Relaxed structures: TiSnF8

In TiSnF8, one Ti atom in 4 was replaced by Pb or Bi. All runs used one cell of 40 atoms, in which the atoms and the lattice relaxed.

Pb substituting for Ti in TiSnF8 (Cmmm), 1 in 4, relaxed in PBE+D3(BJ) (GPAW):
{"group": "P2/m", "cell": {"a": 8.096, "b": 8.349, "c": 8.097, "beta": 90.04}, "sites": [["F", "2i", 0, 0.2849, 0], ["F", "2j", 0.5, 0.2725, 0], ["F", "2k", 0, 0.2724, 0.5], ["F", "2l", 0.5, 0.2635, 0.5], ["F", "2m", 0.0079, 0, 0.2489], ["F", "2m", 0.2483, 0, 0.0056], ["F", "2m", 0.2495, 0, 0.4918], ["F", "2m", 0.494, 0, 0.2498], ["F", "2n", 0.0322, 0.5, 0.7579], ["F", "2n", 0.2421, 0.5, 0.4442], ["F", "2n", 0.2421, 0.5, 0.033], ["F", "2n", 0.4459, 0.5, 0.7578], ["F", "4o", 0.2481, 0.2265, 0.748], ["F", "4o", 0.2538, 0.2148, 0.2483], ["Pb", "1h", 0.5, 0.5, 0.5], ["Sn", "1e", 0.5, 0.5, 0], ["Sn", "1f", 0, 0.5, 0.5], ["Sn", "2m", 0.2498, 0, 0.749], ["Ti", "1b", 0, 0.5, 0], ["Ti", "2m", 0.2496, 0, 0.2486]]}

Bi substituting for Ti in TiSnF8 (Cmmm), 1 in 4, spin-polarized, relaxed in PBE+D3(BJ) (GPAW):
40
Lattice="8.1042 0.0004 0.0036 0.0004 8.1062 -0.0027 0.0036 -0.0027 8.4155" pbc="T T T"
F 2.118 0.511 0.005
F 4.355 2.093 0.012
F 7.577 2.106 0.003
F 2.083 3.731 0.008
Sn 0.004 4.044 0.006
Ti 4.056 4.025 0.01
F 6.005 4.336 0.009
F 0.522 5.987 0.009
F 3.739 6.016 0.007
F 6 7.591 0.007
Sn 4.053 8.078 0.006
F 4.016 4.098 1.803
F 4.061 0.012 1.909
F 8.097 4.05 1.91
F 8.086 0.023 2.064
F 2.006 2.052 2.324
F 6.097 6.065 2.323
F 6.034 2.026 2.423
F 2.031 6.146 2.424
F 6.068 0.049 4.215
Sn 2.016 2.012 4.214
F 4.091 2.036 4.22
Ti 6.066 2.02 4.216
F 8.031 2.032 4.213
F 6.067 3.988 4.216
F 2.04 4.115 4.217
F 0.069 6.051 4.212
Ti 2.044 6.06 4.214
F 4.009 6.052 4.215
Sn 6.093 6.069 4.214
F 2.041 8.056 4.21
F 6.04 2.026 6.01
F 2.031 6.152 6.006
F 1.997 2.048 6.105
F 6.095 6.064 6.105
F 8.084 0.015 6.348
F 4.067 0.013 6.525
F 8.102 4.058 6.524
F 4.019 4.091 6.633
Bi 0.011 8.099 8.408
